Relaxed structures: Sn3Si5

In Sn3Si5, one Sn atom in 15 (site 2 of 2) was replaced by In, Sb or Bi. All runs used one cell of 40 atoms, in which the atoms and the lattice relaxed.

Sn3Si5 (I-42m), relaxed in r2SCAN+SOC (our DFT code):
{"group": "I-42m", "cell": {"a": 5.864, "c": 11.715}, "sites": [["Si", "2a", 0, 0, 0], ["Si", "8i", 0.2326, 0.2326, 0.1187], ["Sn", "2b", 0, 0, 0.5], ["Sn", "4d", 0, 0.5, 0.25]]}

Sn3Si5 (I-42m), relaxed in LDA (CP2K):
{"group": "I-42m", "cell": {"a": 5.778, "c": 11.539}, "sites": [["Si", "2a", 0, 0, 0], ["Si", "8i", 0.2337, 0.2337, 0.1191], ["Sn", "2b", 0, 0, 0.5], ["Sn", "4d", 0, 0.5, 0.25]]}

In substituting for Sn (site 2 of 2) in Sn3Si5 (I-42m), 1 in 15, relaxed in r2SCAN (our DFT code):
{"group": "I-4", "cell": {"a": 13.127, "c": 11.695}, "sites": [["In", "2b", 0, 0, 0.5], ["Si", "2a", 0, 0, 0], ["Si", "8g", 0.0401, 0.6538, 0.3811], ["Si", "8g", 0.0464, 0.1393, 0.1195], ["Si", "8g", 0.0534, 0.1604, 0.6169], ["Si", "8g", 0.0591, 0.6471, 0.8817], ["Si", "8g", 0.0992, 0.3009, 0.5012], ["Si", "8g", 0.2382, 0.2536, 0.3817], ["Sn", "2c", 0, 0.5, 0.25], ["Sn", "2d", 0, 0.5, 0.75], ["Sn", "8g", 0.0989, 0.7999, 0.7491], ["Sn", "8g", 0.1011, 0.2992, 0.0002], ["Sn", "8g", 0.1012, 0.8011, 0.2505]]}

In substituting for Sn (site 2 of 2) in Sn3Si5 (I-42m), 1 in 15, relaxed in PBEsol (our DFT code):
{"group": "I-4", "cell": {"a": 13.083, "c": 11.657}, "sites": [["In", "2b", 0, 0, 0.5], ["Si", "2a", 0, 0, 0], ["Si", "8g", 0.0402, 0.6539, 0.381], ["Si", "8g", 0.0464, 0.1393, 0.1195], ["Si", "8g", 0.0533, 0.1601, 0.6166], ["Si", "8g", 0.059, 0.6471, 0.8818], ["Si", "8g", 0.0991, 0.301, 0.5013], ["Si", "8g", 0.2379, 0.2536, 0.3818], ["Sn", "2c", 0, 0.5, 0.25], ["Sn", "2d", 0, 0.5, 0.75], ["Sn", "8g", 0.0988, 0.7999, 0.7491], ["Sn", "8g", 0.1013, 0.2991, 0.0002], ["Sn", "8g", 0.1014, 0.8012, 0.2504]]}

In substituting for Sn (site 2 of 2) in Sn3Si5 (I-42m), 1 in 15, relaxed in r2SCAN+SOC (our DFT code):
{"group": "I-4", "cell": {"a": 13.123, "c": 11.693}, "sites": [["In", "2b", 0, 0, 0.5], ["Si", "2a", 0, 0, 0], ["Si", "8g", 0.0401, 0.6538, 0.381], ["Si", "8g", 0.0464, 0.1393, 0.1195], ["Si", "8g", 0.0534, 0.1603, 0.6169], ["Si", "8g", 0.0591, 0.6471, 0.8817], ["Si", "8g", 0.0992, 0.3009, 0.5012], ["Si", "8g", 0.2382, 0.2536, 0.3817], ["Sn", "2c", 0, 0.5, 0.25], ["Sn", "2d", 0, 0.5, 0.75], ["Sn", "8g", 0.0989, 0.7999, 0.7491], ["Sn", "8g", 0.1011, 0.2992, 0.0002], ["Sn", "8g", 0.1012, 0.8011, 0.2504]]}

In substituting for Sn (site 2 of 2) in Sn3Si5 (I-42m), 1 in 15, relaxed in LDA (CP2K):
{"group": "I-4", "cell": {"a": 12.933, "c": 11.521}, "sites": [["In", "2b", 0, 0, 0.5], ["Si", "2a", 0, 0, 0], ["Si", "8g", 0.0409, 0.6535, 0.3806], ["Si", "8g", 0.0466, 0.1399, 0.12], ["Si", "8g", 0.0533, 0.1601, 0.6175], ["Si", "8g", 0.0583, 0.6474, 0.8813], ["Si", "8g", 0.0991, 0.3012, 0.5012], ["Si", "8g", 0.2387, 0.2534, 0.3813], ["Sn", "2c", 0, 0.5, 0.25], ["Sn", "2d", 0, 0.5, 0.75], ["Sn", "8g", 0.099, 0.7998, 0.7492], ["Sn", "8g", 0.1012, 0.299, 0.0002], ["Sn", "8g", 0.1013, 0.8011, 0.2504]]}

Sb substituting for Sn (site 2 of 2) in Sn3Si5 (I-42m), 1 in 15, relaxed in r2SCAN (our DFT code):
{"group": "I-4", "cell": {"a": 13.173, "c": 11.657}, "sites": [["Sb", "2b", 0, 0, 0.5], ["Si", "2a", 0, 0, 0], ["Si", "8g", 0.0397, 0.6528, 0.3819], ["Si", "8g", 0.0465, 0.1391, 0.1186], ["Si", "8g", 0.0543, 0.1632, 0.6196], ["Si", "8g", 0.0607, 0.6466, 0.8806], ["Si", "8g", 0.1007, 0.3011, 0.4987], ["Si", "8g", 0.2404, 0.2543, 0.3811], ["Sn", "2c", 0, 0.5, 0.25], ["Sn", "2d", 0, 0.5, 0.75], ["Sn", "8g", 0.0988, 0.7994, 0.2506], ["Sn", "8g", 0.0995, 0.2997, 0.9997], ["Sn", "8g", 0.1013, 0.8002, 0.7499]]}

Sb substituting for Sn (site 2 of 2) in Sn3Si5 (I-42m), 1 in 15, relaxed in PBEsol (our DFT code):
{"group": "I-4", "cell": {"a": 13.132, "c": 11.617}, "sites": [["Sb", "2b", 0, 0, 0.5], ["Si", "2a", 0, 0, 0], ["Si", "8g", 0.0396, 0.6527, 0.3821], ["Si", "8g", 0.0464, 0.1392, 0.1184], ["Si", "8g", 0.0543, 0.1631, 0.6195], ["Si", "8g", 0.0609, 0.6466, 0.8805], ["Si", "8g", 0.1008, 0.301, 0.4985], ["Si", "8g", 0.2406, 0.2543, 0.381], ["Sn", "2c", 0, 0.5, 0.25], ["Sn", "2d", 0, 0.5, 0.75], ["Sn", "8g", 0.0987, 0.7994, 0.2507], ["Sn", "8g", 0.0993, 0.2998, 0.9996], ["Sn", "8g", 0.1013, 0.8003, 0.7498]]}

Sb substituting for Sn (site 2 of 2) in Sn3Si5 (I-42m), 1 in 15, relaxed in r2SCAN+SOC (our DFT code):
{"group": "I-4", "cell": {"a": 13.17, "c": 11.655}, "sites": [["Sb", "2b", 0, 0, 0.5], ["Si", "2a", 0, 0, 0], ["Si", "8g", 0.0397, 0.6528, 0.3819], ["Si", "8g", 0.0465, 0.1392, 0.1186], ["Si", "8g", 0.0543, 0.1632, 0.6196], ["Si", "8g", 0.0607, 0.6466, 0.8805], ["Si", "8g", 0.1007, 0.3011, 0.4987], ["Si", "8g", 0.2404, 0.2542, 0.381], ["Sn", "2c", 0, 0.5, 0.25], ["Sn", "2d", 0, 0.5, 0.75], ["Sn", "8g", 0.0988, 0.7994, 0.2506], ["Sn", "8g", 0.0995, 0.2997, 0.9997], ["Sn", "8g", 0.1013, 0.8002, 0.7499]]}

Sb substituting for Sn (site 2 of 2) in Sn3Si5 (I-42m), 1 in 15, relaxed in LDA (CP2K):
{"group": "I-4", "cell": {"a": 12.977, "c": 11.48}, "sites": [["Sb", "2b", 0, 0, 0.5], ["Si", "2a", 0, 0, 0], ["Si", "8g", 0.0404, 0.6526, 0.3815], ["Si", "8g", 0.0467, 0.1398, 0.119], ["Si", "8g", 0.0542, 0.1632, 0.6206], ["Si", "8g", 0.0599, 0.6468, 0.8801], ["Si", "8g", 0.1007, 0.3012, 0.4986], ["Si", "8g", 0.2411, 0.254, 0.3807], ["Sn", "2c", 0, 0.5, 0.25], ["Sn", "2d", 0, 0.5, 0.75], ["Sn", "8g", 0.0988, 0.7993, 0.2505], ["Sn", "8g", 0.0995, 0.2997, 0.9997], ["Sn", "8g", 0.1013, 0.8002, 0.75]]}

Bi substituting for Sn (site 2 of 2) in Sn3Si5 (I-42m), 1 in 15, relaxed in r2SCAN (our DFT code):
{"group": "I-4", "cell": {"a": 13.177, "c": 11.713}, "sites": [["Bi", "2b", 0, 0, 0.5], ["Si", "2a", 0, 0, 0], ["Si", "8g", 0.0403, 0.6531, 0.3813], ["Si", "8g", 0.0464, 0.139, 0.1187], ["Si", "8g", 0.0557, 0.1683, 0.6242], ["Si", "8g", 0.0598, 0.6463, 0.8814], ["Si", "8g", 0.0996, 0.3022, 0.4992], ["Si", "8g", 0.2387, 0.254, 0.3818], ["Sn", "2c", 0, 0.5, 0.25], ["Sn", "2d", 0, 0.5, 0.75], ["Sn", "8g", 0.0998, 0.7989, 0.2491], ["Sn", "8g", 0.1005, 0.2993, 0.9997], ["Sn", "8g", 0.1014, 0.7994, 0.7511]]}

Bi substituting for Sn (site 2 of 2) in Sn3Si5 (I-42m), 1 in 15, relaxed in PBEsol (our DFT code):
{"group": "I-4", "cell": {"a": 13.134, "c": 11.674}, "sites": [["Bi", "2b", 0, 0, 0.5], ["Si", "2a", 0, 0, 0], ["Si", "8g", 0.0403, 0.653, 0.3814], ["Si", "8g", 0.0464, 0.1391, 0.1185], ["Si", "8g", 0.0556, 0.1682, 0.6241], ["Si", "8g", 0.06, 0.6462, 0.8814], ["Si", "8g", 0.0997, 0.3022, 0.499], ["Si", "8g", 0.2388, 0.254, 0.3818], ["Sn", "2c", 0, 0.5, 0.25], ["Sn", "2d", 0, 0.5, 0.75], ["Sn", "8g", 0.0997, 0.7988, 0.2492], ["Sn", "8g", 0.1003, 0.2993, 0.9996], ["Sn", "8g", 0.1016, 0.7995, 0.7511]]}

Bi substituting for Sn (site 2 of 2) in Sn3Si5 (I-42m), 1 in 15, relaxed in r2SCAN+SOC (our DFT code):
{"group": "I-4", "cell": {"a": 13.175, "c": 11.71}, "sites": [["Bi", "2b", 0, 0, 0.5], ["Si", "2a", 0, 0, 0], ["Si", "8g", 0.0403, 0.6531, 0.3813], ["Si", "8g", 0.0464, 0.139, 0.1187], ["Si", "8g", 0.0557, 0.1685, 0.6243], ["Si", "8g", 0.0598, 0.6463, 0.8814], ["Si", "8g", 0.0997, 0.3023, 0.4992], ["Si", "8g", 0.2387, 0.254, 0.3818], ["Sn", "2c", 0, 0.5, 0.25], ["Sn", "2d", 0, 0.5, 0.75], ["Sn", "8g", 0.0998, 0.7989, 0.2492], ["Sn", "8g", 0.1005, 0.2993, 0.9997], ["Sn", "8g", 0.1015, 0.7994, 0.751]]}

Bi substituting for Sn (site 2 of 2) in Sn3Si5 (I-42m), 1 in 15, relaxed in LDA (CP2K):
{"group": "I-4", "cell": {"a": 12.977, "c": 11.536}, "sites": [["Bi", "2b", 0, 0, 0.5], ["Si", "2a", 0, 0, 0], ["Si", "8g", 0.041, 0.6528, 0.3809], ["Si", "8g", 0.0466, 0.1397, 0.1191], ["Si", "8g", 0.0555, 0.1678, 0.625], ["Si", "8g", 0.0593, 0.6465, 0.8809], ["Si", "8g", 0.0997, 0.3022, 0.4989], ["Si", "8g", 0.2396, 0.2537, 0.3813], ["Sn", "2c", 0, 0.5, 0.25], ["Sn", "2d", 0, 0.5, 0.75], ["Sn", "8g", 0.0997, 0.7988, 0.2491], ["Sn", "8g", 0.1003, 0.2994, 0.9997], ["Sn", "8g", 0.1016, 0.7994, 0.7512]]}
